Relaxed structures from a DFT study of P on Li's site in LiNbO3 (R3c)

They can include metastable forms and reference structures, such as a clean host or a free molecule. Learned potentials proposed many of the starting structures, and made any amorphous part.

A periodic cell (Li15Nb16O48P, charge +2), relaxed in r2SCAN:
80
Lattice="-5.1376 -8.8986 0 -10.2753 0 0 -5.1376 -2.9662 -9.2559" pbc="T T T"
Li -12.787 -7.417 -9.186
Li -10.187 -3.017 -9.235
P -14.983 -3.02 -9.047
Nb -17.717 -10.297 -8.615
Nb -15.52 -6.11 -8.64
Nb -12.84 -10.366 -8.518
Nb -10.259 -5.916 -8.524
O -9.379 -10.759 -7.875
O -14.756 -4.263 -7.928
O -14.537 -10.542 -7.664
O -9.249 -7.295 -7.667
O -11.942 -6.107 -7.657
O -9.583 -4.368 -7.656
O -17.246 -8.814 -7.611
O -12.159 -8.818 -7.64
O -14.424 -7.271 -7.646
O -6.81 -6.079 -7.614
O -11.842 -2.824 -7.63
O -6.731 -2.806 -7.569
Li -10.272 -8.87 -6.979
Li -12.817 -4.44 -6.954
Li -7.732 -4.434 -6.967
Li -15.349 -8.893 -6.822
Nb -12.833 -7.398 -6.217
Nb -7.72 -7.418 -6.182
Nb -10.26 -2.947 -6.21
Nb -5.193 -2.959 -6.135
O -8.714 -8.801 -5.373
O -13.541 -5.839 -5.389
O -11.256 -4.319 -5.35
O -13.743 -3.143 -5.415
O -16.067 -10.309 -5.324
O -10.965 -10.307 -5.33
O -13.849 -8.742 -5.334
O -16.33 -7.582 -5.307
O -11.166 -7.595 -5.321
O -8.426 -5.859 -5.32
O -6.106 -4.377 -5.339
O -8.573 -3.134 -5.333
Li -12.889 -10.344 -4.654
Li -10.329 -5.928 -4.686
Li -15.379 -5.957 -4.596
Li -12.825 -1.49 -4.622
Nb -7.729 -4.493 -3.952
Nb -15.405 -8.885 -3.875
Nb -10.288 -8.889 -3.89
Nb -12.841 -4.448 -3.942
O -11.854 -5.813 -3.057
O -4.244 -4.619 -3.054
O -12.193 -2.892 -3.099
O -11.947 -9.062 -2.996
O -6.808 -9.076 -3.016
O -9.55 -7.352 -3.021
O -14.732 -7.337 -3.008
O -6.729 -5.789 -3.045
O -9.396 -4.592 -2.999
O -6.971 -2.927 -3.048
O -4.157 -1.359 -3.037
O -9.251 -1.34 -3.004
Li -12.856 -7.39 -2.38
Li -10.327 -2.898 -2.382
Li -7.645 -7.438 -2.263
Li -5.062 -2.988 -2.278
Nb -10.214 -5.931 -1.692
Nb -7.626 -1.66 -1.682
Nb -5.133 -5.875 -1.609
Nb -2.583 -1.485 -1.62
O -11.259 -7.357 -0.769
O -11.192 -1.893 -0.819
O -8.332 -8.836 -0.697
O -6.271 -7.084 -0.741
O -13.751 -6.171 -0.677
O -8.674 -6.073 -0.664
O -11.04 -4.501 -0.665
O -5.798 -4.327 -0.73
O -8.681 -2.883 -0.73
O -3.585 -2.837 -0.726
O -6.016 -1.64 -0.701
O -13.521 -8.961 -0.568
Li -2.694 -4.437 -0.01

A periodic cell (Li15Nb16O48P, charge +1, atomic moments summing to 0.9 μB), relaxed in r2SCAN:
80
Lattice="-5.1376 -8.8986 0 -10.2753 0 0 -5.1376 -2.9662 -9.2559" pbc="T T T"
Li -7.808 -7.405 -9.253
Li -12.798 -7.401 -9.201
Li -10.192 -3.004 -9.242
P -14.988 -3.014 -9.024
Nb -15.483 -6.129 -8.681
Nb -17.708 -10.302 -8.62
Nb -12.84 -10.356 -8.519
Nb -10.256 -5.914 -8.523
O -9.393 -10.738 -7.863
O -14.767 -4.238 -7.89
O -14.536 -10.536 -7.657
O -9.255 -7.3 -7.67
O -17.245 -8.826 -7.601
O -12.149 -8.817 -7.637
O -14.399 -7.285 -7.646
O -11.935 -6.098 -7.649
O -6.804 -6.092 -7.607
O -9.57 -4.371 -7.649
O -11.831 -2.833 -7.622
O -6.744 -2.801 -7.564
Li -10.269 -8.857 -6.956
Li -12.822 -4.431 -6.954
Li -7.71 -4.446 -6.976
Li -15.35 -8.886 -6.827
Nb -12.841 -7.397 -6.22
Nb -7.689 -7.387 -6.218
Nb -10.254 -2.948 -6.209
Nb -5.186 -2.972 -6.142
O -13.543 -5.836 -5.385
O -13.735 -3.136 -5.405
O -16.064 -10.316 -5.315
O -10.978 -10.322 -5.331
O -8.716 -8.772 -5.349
O -13.841 -8.748 -5.33
O -16.31 -7.593 -5.307
O -11.169 -7.596 -5.326
O -8.437 -5.869 -5.32
O -6.096 -4.386 -5.339
O -11.25 -4.323 -5.348
O -8.565 -3.13 -5.332
Li -10.32 -5.937 -4.686
Li -17.962 -10.377 -4.625
Li -12.882 -10.346 -4.643
Li -15.381 -5.961 -4.593
Nb -7.719 -4.506 -3.968
Nb -15.405 -8.879 -3.872
Nb -10.254 -8.903 -3.922
Nb -12.835 -4.445 -3.937
O -11.86 -5.821 -3.064
O -6.707 -5.806 -3.055
O -12.173 -2.895 -3.096
O -11.946 -9.076 -3.001
O -6.808 -9.071 -3.011
O -9.565 -7.385 -2.996
O -14.713 -7.341 -3.002
O -9.4 -4.601 -3.011
O -4.238 -4.61 -3.048
O -6.998 -2.959 -2.994
O -4.146 -1.384 -3.045
O -9.256 -1.338 -3.005
Li -12.826 -7.397 -2.385
Li -10.302 -2.899 -2.378
Li -7.65 -7.432 -2.264
Li -5.072 -2.99 -2.269
Nb -10.195 -5.918 -1.718
Nb -7.6 -1.621 -1.699
Nb -5.131 -5.875 -1.607
Nb -2.586 -1.489 -1.617
O -11.279 -7.358 -0.76
O -11.204 -1.88 -0.818
O -8.337 -8.84 -0.691
O -6.265 -7.089 -0.741
O -13.753 -6.16 -0.671
O -8.659 -6.077 -0.663
O -11.046 -4.503 -0.662
O -5.798 -4.331 -0.723
O -8.697 -2.845 -0.708
O -3.579 -2.847 -0.723
O -5.997 -1.64 -0.693
O -13.531 -8.949 -0.54

A periodic cell (Li15Nb16O48P, charge +3, atomic moments summing to 0.9 μB), relaxed in r2SCAN:
80
Lattice="-5.1376 -8.8986 0 -10.2753 0 0 -5.1376 -2.9662 -9.2559" pbc="T T T"
Li -7.766 -7.402 -9.254
P -5.132 -2.958 -8.994
Nb -17.84 -10.386 -8.616
Nb -12.909 -10.26 -8.601
Nb -15.446 -6.073 -8.638
Nb -10.271 -5.922 -8.538
O -9.498 -10.719 -7.875
O -14.843 -4.184 -7.864
O -6.516 -2.838 -7.886
O -12.145 -8.829 -7.662
O -9.277 -7.296 -7.683
O -11.955 -6.12 -7.68
O -6.828 -6.101 -7.653
O -9.584 -4.38 -7.672
O -11.836 -2.867 -7.665
O -14.459 -10.569 -7.645
O -17.349 -8.9 -7.627
O -14.431 -7.258 -7.64
Li -10.261 -8.902 -7.014
Li -12.845 -4.452 -7.029
Li -7.691 -4.445 -7.02
Li -15.415 -8.9 -6.832
Nb -12.831 -7.371 -6.208
Nb -7.718 -7.387 -6.246
Nb -10.249 -2.999 -6.209
Nb -5.117 -2.974 -6.126
O -16.06 -10.333 -5.379
O -13.84 -8.748 -5.375
O -16.321 -7.621 -5.371
O -13.516 -5.813 -5.363
O -8.554 -3.175 -5.362
O -11.01 -10.341 -5.35
O -8.753 -8.757 -5.345
O -11.182 -7.579 -5.306
O -8.401 -5.88 -5.308
O -6.074 -4.365 -5.324
O -11.248 -4.332 -5.306
O -13.704 -3.081 -5.325
Li -12.913 -10.378 -4.655
Li -17.934 -10.286 -4.67
Li -15.367 -6.005 -4.656
Li -10.267 -5.938 -4.67
Nb -15.403 -8.893 -3.941
Nb -10.295 -8.903 -3.942
Nb -7.678 -4.514 -3.934
Nb -12.798 -4.397 -3.905
O -6.823 -9.087 -3.09
O -14.715 -7.342 -3.082
O -9.275 -1.371 -3.084
O -11.973 -9.054 -2.989
O -9.631 -7.386 -2.986
O -6.713 -5.854 -2.973
O -11.84 -5.785 -3.014
O -9.367 -4.654 -3.005
O -4.206 -4.64 -2.984
O -12.104 -2.902 -2.965
O -7.073 -2.939 -2.951
O -4.134 -1.343 -2.989
Li -7.739 -7.466 -2.462
Li -12.843 -7.365 -2.439
Li -10.191 -2.976 -2.425
Li -5.141 -2.962 -2.269
Nb -10.247 -5.921 -1.708
Nb -7.702 -1.526 -1.684
Nb -5.063 -5.925 -1.649
Nb -2.599 -1.417 -1.641
O -8.374 -8.788 -0.756
O -11.311 -7.339 -0.731
O -13.71 -6.143 -0.742
O -8.537 -6.103 -0.738
O -5.777 -4.451 -0.709
O -11.002 -4.358 -0.718
O -8.765 -2.805 -0.711
O -3.521 -2.777 -0.707
O -6.08 -1.678 -0.704
O -13.943 -8.921 -0.587
O -5.846 -7.587 -0.597
O -11.06 -1.247 -0.594
Li -7.661 -4.366 -0.029
Li -5.116 -0.056 -0.017

A periodic cell (Li15Nb16O48P, charge +2), relaxed in r2SCAN:
80
Lattice="-5.1376 -8.8986 0 -10.2753 0 0 -5.1376 -2.9662 -9.2559" pbc="T T T"
Li -10.361 -3.031 -9.251
Li -17.965 -7.419 -9.235
Nb -13.004 -10.198 -8.653
Nb -17.947 -10.398 -8.519
Nb -15.368 -5.978 -8.522
Nb -10.264 -5.959 -8.541
O -6.552 -2.818 -7.973
O -12.149 -8.876 -7.659
O -17.247 -8.823 -7.701
O -14.417 -7.336 -7.661
O -9.264 -7.323 -7.689
O -11.958 -6.152 -7.689
O -6.808 -6.102 -7.712
O -9.591 -4.417 -7.666
O -11.819 -2.88 -7.655
O -14.517 -10.564 -7.642
O -14.721 -4.453 -7.583
O -9.272 -10.518 -7.528
Li -10.262 -8.902 -6.96
Li -12.809 -4.49 -6.996
Li -7.684 -4.469 -6.989
Li -15.438 -8.902 -6.871
Nb -7.682 -7.423 -6.27
Nb -12.852 -7.409 -6.217
Nb -10.26 -2.993 -6.23
Nb -5.064 -2.96 -6.189
O -16.084 -10.354 -5.363
O -10.979 -10.327 -5.411
O -13.832 -8.784 -5.363
O -8.688 -8.767 -5.362
O -16.293 -7.618 -5.368
O -11.146 -7.571 -5.364
O -8.359 -5.876 -5.389
O -6.129 -4.316 -5.4
O -8.571 -3.15 -5.394
O -13.519 -5.886 -5.335
O -11.26 -4.361 -5.319
O -13.712 -3.133 -5.271
Li -12.83 -10.388 -4.659
Li -17.955 -10.326 -4.681
Li -15.417 -5.955 -4.712
Li -10.2 -5.931 -4.673
Nb -10.287 -8.841 -3.995
Nb -7.687 -4.471 -3.954
Nb -15.418 -8.928 -3.926
Nb -12.759 -4.428 -3.926
O -11.937 -9.107 -3.124
O -6.844 -9.124 -3.085
O -6.702 -5.837 -3.055
O -9.371 -4.629 -3.094
O -7.001 -2.933 -3.07
O -4.183 -1.39 -3.082
O -14.732 -7.403 -3.027
O -9.598 -7.353 -3.044
O -11.869 -5.841 -2.994
O -4.226 -4.649 -3.015
O -12.134 -2.938 -2.973
O -9.277 -1.369 -3.033
Li -7.702 -7.426 -2.437
Li -12.848 -7.48 -2.322
Li -10.214 -2.972 -2.327
Li -5.183 -2.979 -2.333
Nb -10.324 -5.888 -1.652
Nb -5.058 -5.871 -1.716
Nb -7.653 -1.495 -1.662
Nb -2.782 -1.45 -1.697
O -13.174 -8.783 -0.804
O -6.203 -7.512 -0.808
O -8.544 -6.034 -0.764
O -10.934 -4.306 -0.779
O -5.983 -1.779 -0.771
O -8.501 -8.841 -0.742
O -13.777 -6.178 -0.704
O -5.833 -4.489 -0.704
O -3.546 -2.881 -0.741
O -8.752 -2.761 -0.722
O -11.259 -1.376 -0.663
O -11.139 -7.212 -0.644
P -5.512 -8.855 -0.049
Li -7.677 -4.345 -0.049

A periodic cell (Li15Nb16O48P), relaxed in r2SCAN:
80
Lattice="-5.1376 -8.8986 0 -10.2753 0 0 -5.1376 -2.9662 -9.2559" pbc="T T T"
Li -12.771 -7.481 -9.233
Li -10.337 -2.957 -9.224
Nb -15.468 -6.165 -8.662
Nb -12.83 -10.382 -8.552
Nb -10.316 -5.859 -8.574
Nb -17.938 -10.237 -8.44
O -14.676 -4.24 -8.152
O -14.521 -10.543 -7.668
O -9.241 -7.236 -7.671
O -9.599 -4.354 -7.658
O -12.162 -8.84 -7.645
O -17.189 -8.711 -7.637
O -14.444 -7.327 -7.604
O -11.962 -6.129 -7.635
O -6.754 -6.028 -7.608
O -11.857 -2.77 -7.616
O -6.736 -2.842 -7.648
O -9.325 -10.425 -7.538
Li -12.809 -4.41 -6.975
Li -15.374 -8.917 -6.858
Li -10.269 -8.788 -6.944
Li -7.713 -4.436 -6.946
Nb -5.187 -2.892 -6.282
Nb -12.842 -7.413 -6.219
Nb -7.733 -7.376 -6.218
Nb -10.267 -2.934 -6.229
O -13.771 -3.216 -5.463
O -16.111 -10.296 -5.352
O -13.568 -5.877 -5.376
O -8.422 -5.829 -5.36
O -11.273 -4.314 -5.37
O -6.12 -4.303 -5.399
O -8.592 -3.114 -5.354
O -10.982 -10.321 -5.324
O -13.846 -8.772 -5.345
O -8.696 -8.741 -5.33
O -16.325 -7.56 -5.295
O -11.163 -7.596 -5.332
Li -10.295 -5.893 -4.653
Li -12.862 -1.504 -4.669
Li -5.17 -5.885 -4.631
Li -7.764 -1.476 -4.586
Nb -12.871 -4.455 -3.96
Nb -15.431 -8.857 -3.919
Nb -10.329 -8.899 -3.903
Nb -7.718 -4.439 -3.94
O -11.872 -5.808 -3.067
O -6.706 -5.79 -3.085
O -9.403 -4.616 -3.066
O -4.269 -4.617 -3.061
O -12.224 -2.89 -3.124
O -9.293 -1.387 -3.121
O -4.19 -1.386 -3.062
O -11.963 -9.073 -3.002
O -6.82 -9.076 -3.013
O -14.704 -7.377 -2.978
O -9.576 -7.365 -3.017
O -7.045 -2.906 -3.045
Li -10.362 -2.985 -2.411
Li -12.825 -7.384 -2.251
Li -7.66 -7.399 -2.309
Li -5.189 -2.965 -2.29
Nb -10.243 -5.988 -1.66
Nb -5.143 -5.89 -1.609
Nb -7.842 -1.584 -1.614
Nb -2.649 -1.475 -1.647
O -6.287 -7.123 -0.783
O -3.636 -2.841 -0.753
O -11.292 -1.893 -0.785
O -8.409 -8.84 -0.722
O -11.246 -7.231 -0.683
O -13.764 -6.092 -0.664
O -8.65 -6.075 -0.686
O -11.044 -4.446 -0.725
O -5.821 -4.362 -0.722
O -8.665 -3.086 -0.718
O -13.275 -8.697 -0.615
O -6.113 -1.669 -0.639
P -9.681 -0.46 -0.396
Li -2.686 -4.401 -0.002

A periodic cell (Li15Nb16O48P), relaxed in r2SCAN:
80
Lattice="-5.1376 -8.8986 0 -10.2753 0 0 -5.1376 -2.9662 -9.2559" pbc="T T T"
P -10.56 -11.305 -9.251
Li -10.174 -2.992 -9.255
Li -12.836 -7.444 -9.242
Li -7.701 -7.382 -9.207
Nb -17.843 -10.398 -8.661
Nb -12.751 -10.407 -8.58
Nb -15.412 -5.938 -8.556
Nb -10.3 -5.924 -8.542
O -9.604 -10.603 -8.047
O -14.56 -10.639 -7.675
O -17.349 -8.872 -7.659
O -12.122 -8.851 -7.668
O -14.421 -7.327 -7.68
O -9.297 -7.291 -7.664
O -11.98 -6.113 -7.686
O -6.828 -6.14 -7.665
O -9.61 -4.405 -7.657
O -14.802 -4.416 -7.621
O -11.921 -2.839 -7.636
O -6.911 -2.875 -7.2
Li -15.397 -8.914 -6.964
Li -12.888 -4.43 -6.968
Li -10.274 -8.894 -6.934
Li -7.791 -4.543 -6.898
Nb -12.849 -7.44 -6.257
Nb -10.208 -2.883 -6.26
Nb -7.703 -7.408 -6.232
Nb -5.273 -3.064 -6.172
O -13.83 -8.798 -5.359
O -8.685 -8.788 -5.382
O -16.305 -7.603 -5.356
O -11.165 -7.592 -5.364
O -13.533 -5.899 -5.375
O -11.243 -4.361 -5.408
O -13.71 -3.145 -5.444
O -16.103 -10.307 -5.339
O -10.87 -10.294 -5.347
O -8.385 -5.864 -5.334
O -8.644 -3.155 -5.255
O -6.088 -4.433 -5.207
Li -18.006 -10.399 -4.691
Li -12.8 -10.371 -4.651
Li -15.367 -6.001 -4.67
Li -10.276 -5.952 -4.655
Nb -12.724 -4.405 -4.089
Nb -15.408 -8.882 -3.902
Nb -10.264 -8.885 -3.941
Nb -7.714 -4.465 -3.875
O -11.936 -9.088 -3.078
O -14.72 -7.305 -3.073
O -9.563 -7.341 -3.065
O -11.856 -5.784 -3.071
O -4.226 -4.506 -3.138
O -12.152 -2.883 -3.118
O -6.788 -9.054 -3.009
O -6.728 -5.803 -2.995
O -9.402 -4.602 -2.991
O -7.008 -2.899 -3.047
O -9.284 -1.345 -3.016
O -4.132 -1.349 -3.048
Li -12.827 -7.422 -2.391
Li -7.686 -7.405 -2.314
Li -10.29 -2.94 -2.304
Li -5.147 -2.851 -2.325
Nb -4.957 -5.657 -1.787
Nb -10.243 -5.912 -1.635
Nb -7.692 -1.496 -1.625
Nb -2.584 -1.542 -1.649
O -13.4 -8.79 -0.811
O -6.072 -7.083 -0.833
O -13.69 -6.053 -0.781
O -5.838 -4.34 -0.759
O -11.223 -1.915 -0.801
O -8.29 -8.862 -0.719
O -11.238 -7.337 -0.726
O -8.62 -6.131 -0.713
O -10.973 -4.483 -0.669
O -3.595 -2.868 -0.745
O -8.689 -2.834 -0.7
O -6.011 -1.648 -0.731

A periodic cell (Li37Nb38O114P, charge +4), relaxed in r2SCAN:
190
Lattice="7.7065 10.3818 4.6279 12.8441 -1.4831 -4.6279 -5.1376 11.8649 -4.6279" pbc="T T T"
P 7.708 10.379 -9.04
O 8.292 9.136 -7.922
O 6.34 10.495 -7.922
O 8.492 11.505 -7.922
Li 5.132 8.893 -6.976
Li 10.282 8.891 -6.97
Li 7.71 13.349 -6.97
Nb 10.305 5.937 -6.216
Nb 2.564 10.352 -6.219
Nb 7.707 10.377 -6.152
Nb 10.256 14.847 -6.215
O 9.27 4.582 -5.361
O 6.806 5.735 -5.357
O 4.449 7.472 -5.364
O 9.586 7.494 -5.39
O 6.724 8.989 -5.401
O 11.854 9.009 -5.364
O 4.271 10.194 -5.393
O 9.404 10.22 -5.403
O 1.908 11.923 -5.361
O 6.998 11.926 -5.402
O 12.182 11.919 -5.357
O 9.267 13.447 -5.391
O 4.138 13.481 -5.358
O 11.947 14.631 -5.361
O 6.821 14.653 -5.364
O 12.171 2.93 -5.334
O 11.955 5.729 -5.338
O 1.557 9.026 -5.338
O -0.975 10.239 -5.333
O 9.611 16.382 -5.338
O 11.929 17.968 -5.333
Li 10.287 3.012 -4.641
Li 2.562 7.414 -4.609
Li 7.71 7.397 -4.619
Li 12.849 7.404 -4.609
Li 0.038 11.829 -4.639
Li 5.118 11.867 -4.627
Li 10.289 11.871 -4.62
Li 7.713 16.317 -4.608
Li 12.799 16.296 -4.639
Nb 10.191 0.104 -4.006
Nb -2.433 13.362 -4.008
Nb 15.363 17.669 -4.009
Nb 7.731 4.446 -3.923
Nb 12.862 4.438 -3.901
Nb -0.013 8.885 -3.901
Nb 5.113 8.888 -3.915
Nb 10.295 8.876 -3.914
Nb 2.559 13.324 -3.924
Nb 7.714 13.37 -3.914
Nb 12.832 13.364 -3.923
Nb 10.274 17.81 -3.901
O 10.99 1.52 -3.056
O 3.569 3.098 -3.056
O 8.709 3.072 -3.058
O 13.863 3.061 -3.051
O 11.169 4.247 -3.058
O 6.131 7.536 -3.061
O -1.707 8.706 -3.05
O 8.604 8.711 -3.068
O 0.668 10.446 -3.058
O 5.817 10.434 -3.066
O 10.958 10.434 -3.061
O 16.083 10.435 -3.056
O -1.603 11.966 -3.055
O 8.704 11.988 -3.068
O 0.88 13.165 -3.057
O 6.036 13.166 -3.058
O 13.536 14.898 -3.058
O 11.287 16.442 -3.058
O 3.471 17.603 -3.056
O 13.739 17.649 -3.055
O 10.967 19.369 -3.054
O 8.657 -0.172 -3.022
O 5.812 1.529 -3.035
O 6.029 4.253 -3.022
O 3.243 5.989 -3.034
O 8.392 5.979 -3.044
O 13.531 5.965 -3.022
O 0.974 7.542 -3.021
O 11.282 7.525 -3.037
O 3.449 8.711 -3.038
O 13.742 8.708 -3.034
O 3.558 11.986 -3.047
O 13.851 11.988 -3.023
O 11.175 13.171 -3.044
O 16.318 13.162 -3.035
O -1.907 14.833 -3.023
O 3.242 14.894 -3.023
O 8.393 14.9 -3.038
O 0.992 16.445 -3.036
O 6.138 16.44 -3.034
O 16.373 16.478 -3.023
O 8.617 17.63 -3.021
Li 7.697 1.489 -2.278
Li 0.002 5.928 -2.304
Li 5.145 5.947 -2.302
Li 10.284 5.925 -2.314
Li 15.415 5.932 -2.303
Li 2.565 10.375 -2.315
Li 7.708 10.378 -2.334
Li 12.826 10.374 -2.303
Li 0.014 14.834 -2.28
Li 5.151 14.814 -2.301
Li 10.276 14.835 -2.315
Li 15.414 14.814 -2.28
Li 7.705 19.276 -2.302
Nb 0.066 2.976 -1.668
Nb 17.94 7.46 -1.668
Nb 5.118 20.698 -1.668
Nb 5.161 3.012 -1.64
Nb 10.286 2.959 -1.608
Nb 2.57 7.402 -1.589
Nb 7.706 7.417 -1.617
Nb 12.855 7.416 -1.589
Nb -0.006 11.855 -1.607
Nb 5.145 11.86 -1.618
Nb 10.272 11.857 -1.618
Nb 15.36 11.855 -1.639
Nb 2.603 16.266 -1.64
Nb 7.699 16.316 -1.589
Nb 12.845 16.32 -1.607
O 4.084 1.537 -0.782
O 7.023 8.959 -0.756
O 17.309 8.982 -0.75
O 9.28 10.495 -0.756
O 6.821 11.682 -0.755
O 17.177 11.662 -0.782
O 1.862 17.937 -0.782
O 4.117 19.391 -0.751
O 1.698 2.763 -0.75
O 6.789 2.779 -0.721
O 4.451 4.482 -0.701
O 9.598 4.502 -0.725
O 1.556 6.039 -0.735
O 6.697 6.064 -0.728
O 11.861 6.054 -0.712
O 4.238 7.235 -0.7
O 9.38 7.225 -0.732
O 14.544 7.222 -0.736
O 1.888 8.944 -0.711
O 12.166 8.945 -0.7
O 4.14 10.508 -0.732
O 14.443 10.506 -0.701
O 1.676 11.681 -0.725
O 11.949 11.661 -0.728
O 4.477 13.411 -0.728
O 9.603 13.404 -0.732
O 14.749 13.382 -0.72
O 1.587 14.975 -0.72
O 6.721 14.956 -0.699
O 11.852 14.952 -0.725
O 4.23 16.149 -0.701
O 9.376 16.137 -0.712
O 7.026 17.876 -0.734
Li 2.561 4.472 0.014
Li 7.694 4.457 -0.007
Li 5.149 8.922 -0.035
Li 10.249 8.892 -0.035
Li 15.397 8.866 0.007
Li 7.725 13.323 -0.036
Li 12.843 13.328 -0.007
Li 2.587 13.351 -0.006
Li 5.167 17.789 0.013
Nb 10.274 5.897 0.678
Nb 5.154 5.952 0.732
Nb 2.544 10.396 0.678
Nb 7.708 10.378 0.675
Nb 12.818 10.38 0.731
Nb 5.151 14.801 0.732
Nb 10.304 14.841 0.678
O 8.69 8.999 1.538
O 6.022 10.218 1.538
O 8.412 11.918 1.538
O 3.474 5.737 1.602
O 5.862 7.487 1.634
O 10.926 7.478 1.624
O 3.588 9.043 1.624
O 13.843 9.033 1.603
O 11.135 10.225 1.634
O 6.126 13.423 1.635
O 8.61 14.615 1.623
O 5.804 16.366 1.602
Li 7.761 7.377 2.17
Li 5.082 11.834 2.171
Li 10.283 11.924 2.169
O 6.939 9.124 3.994
O 9.179 10.341 3.995
O 7.005 11.672 3.995

A periodic cell (Li37Nb38O114P, charge +2), relaxed in r2SCAN:
190
Lattice="7.7065 10.3818 4.6279 12.8441 -1.4831 -4.6279 -5.1376 11.8649 -4.6279" pbc="T T T"
O 8.375 9.064 -7.951
O 8.616 11.463 -7.906
O 6.09 10.525 -7.577
Li 7.714 13.368 -6.956
Li 5.119 8.88 -6.924
Li 10.305 8.913 -6.948
Nb 10.294 5.951 -6.244
Nb 2.589 10.369 -6.245
Nb 7.653 10.366 -6.163
Nb 10.25 14.855 -6.216
O 12.182 3.081 -5.378
O 9.285 4.569 -5.361
O 6.813 5.754 -5.365
O 4.459 7.473 -5.354
O 9.575 7.489 -5.392
O 1.59 9.017 -5.356
O 6.746 8.965 -5.35
O 11.854 9.015 -5.36
O -0.862 10.18 -5.372
O 4.259 10.195 -5.356
O 9.381 10.194 -5.417
O 1.897 11.923 -5.36
O 7.026 11.923 -5.371
O 12.16 11.918 -5.354
O 9.259 13.437 -5.408
O 4.153 13.454 -5.361
O 11.927 14.639 -5.35
O 6.814 14.652 -5.35
O 11.796 17.893 -5.38
O 11.947 5.774 -5.347
O 9.558 16.366 -5.34
O -3.222 11.78 -5.205
Li 10.297 2.952 -4.645
Li 2.57 7.404 -4.621
Li 7.711 7.385 -4.6
Li 12.85 7.422 -4.605
Li 0.054 11.796 -4.645
Li 5.14 11.858 -4.592
Li 10.272 11.852 -4.634
Li 7.7 16.326 -4.608
Li 12.755 16.267 -4.639
P -4.665 11.793 -4.434
Nb 15.312 17.596 -4.053
Nb 7.759 4.445 -3.962
Nb -2.283 13.434 -4.021
Nb 10.267 -0.02 -3.923
Nb 12.836 4.451 -3.913
Nb 0.018 8.894 -3.914
Nb 5.111 8.887 -3.901
Nb 10.266 8.891 -3.925
Nb 2.558 13.295 -3.938
Nb 12.824 13.338 -3.906
Nb 7.727 13.361 -3.906
Nb 10.279 17.802 -3.92
O 8.58 -0.178 -3.051
O 5.812 1.536 -3.065
O 3.555 3.08 -3.05
O 13.845 3.071 -3.059
O 6.027 4.286 -3.055
O 3.252 5.993 -3.052
O 8.386 5.985 -3.057
O 11.257 7.537 -3.052
O 10.94 10.438 -3.06
O 8.694 11.971 -3.057
O 6.046 13.15 -3.051
O 3.276 14.874 -3.071
O 13.518 14.892 -3.051
O 0.999 16.416 -3.059
O 6.135 16.416 -3.061
O 10.966 1.541 -3.032
O 8.69 3.084 -3.042
O 11.162 4.266 -3.044
O 13.525 5.992 -3.041
O 0.993 7.524 -3.043
O 6.123 7.534 -3.038
O -1.672 8.722 -3.046
O 3.45 8.729 -3.034
O 8.592 8.713 -3.047
O 13.73 8.718 -3.042
O 0.691 10.443 -3.048
O 5.826 10.43 -3.048
O 16.096 10.434 -3.028
O -1.544 11.996 -3.037
O 3.562 11.975 -3.043
O 13.814 11.976 -3.046
O 0.9 13.178 -3.042
O 11.152 13.172 -3.037
O 16.3 13.157 -3.047
O -1.824 14.908 -3.019
O 8.415 14.885 -3.041
O 11.275 16.441 -3.045
O 16.406 16.437 -3.047
O 3.462 17.619 -3.041
O 8.599 17.605 -3.049
O 13.744 17.636 -3.027
O 10.963 19.342 -3.04
Li 7.701 1.461 -2.334
Li -0.006 5.939 -2.304
Li 10.276 5.933 -2.333
Li 15.399 5.932 -2.316
Li 5.129 5.972 -2.318
Li 2.569 10.377 -2.281
Li 7.707 10.37 -2.287
Li 12.823 10.375 -2.304
Li 5.178 14.79 -2.306
Li 10.282 14.832 -2.294
Li 15.404 14.806 -2.306
Li 7.783 19.239 -2.316
Li 0.034 14.844 -2.238
Nb 5.213 3.05 -1.707
Nb 2.601 16.195 -1.669
Nb 5.234 20.554 -1.739
Nb 10.295 2.914 -1.628
Nb 0.002 3.01 -1.628
Nb 2.557 7.412 -1.597
Nb 7.694 7.412 -1.602
Nb 12.838 7.411 -1.602
Nb 17.943 7.392 -1.638
Nb 5.15 11.848 -1.595
Nb 0.007 11.858 -1.586
Nb 10.256 11.858 -1.604
Nb 15.387 11.858 -1.598
Nb 7.714 16.315 -1.6
Nb 12.84 16.301 -1.595
O 4.183 1.562 -0.779
O 19.403 10.709 -0.767
O 4.163 19.36 -0.752
O 1.619 20.338 -0.839
O 1.666 2.724 -0.696
O 6.811 2.777 -0.748
O 4.426 4.473 -0.738
O 9.575 4.49 -0.738
O 6.703 6.03 -0.748
O 11.843 6.038 -0.749
O 1.575 6.056 -0.72
O 4.241 7.209 -0.748
O 9.375 7.223 -0.731
O 14.505 7.245 -0.716
O 7.024 8.942 -0.709
O 12.137 8.948 -0.722
O 17.33 8.934 -0.697
O 1.884 8.958 -0.728
O 4.151 10.496 -0.723
O 9.266 10.496 -0.725
O 14.39 10.49 -0.733
O 1.691 11.685 -0.725
O 6.818 11.674 -0.712
O 11.929 11.669 -0.729
O 17.015 11.707 -0.675
O 4.46 13.4 -0.741
O 9.58 13.4 -0.726
O 14.706 13.419 -0.742
O 1.573 14.919 -0.742
O 11.849 14.94 -0.728
O 6.71 14.955 -0.747
O 4.25 16.126 -0.745
O 9.392 16.133 -0.736
O 1.85 17.737 -0.708
O 7.031 17.855 -0.731
Li 10.248 8.892 -0.071
Li 7.676 4.434 -0.024
Li 2.528 4.483 -0.002
Li 5.13 8.87 -0.007
Li 15.405 8.908 0.006
Li 2.577 13.333 0.03
Li 12.83 13.324 -0.044
Li 7.694 13.354 -0.008
Li 5.169 17.77 0.029
Nb 10.236 5.824 0.637
Nb 5.12 5.904 0.696
Nb 2.56 10.386 0.714
Nb 7.705 10.38 0.735
Nb 12.831 10.362 0.708
Nb 5.128 14.829 0.704
Nb 10.276 14.837 0.704
O 5.787 7.458 1.53
O 6.151 13.481 1.546
O 3.446 5.737 1.589
O 11.005 7.42 1.554
O 3.551 9.003 1.574
O 8.714 9.014 1.601
O 13.831 9.014 1.592
O 6.031 10.194 1.607
O 11.155 10.197 1.621
O 8.393 11.913 1.618
O 8.597 14.673 1.579
O 5.809 16.38 1.576
Li 7.66 7.421 2.218
Li 10.288 11.879 2.22
Li 5.149 11.883 2.323
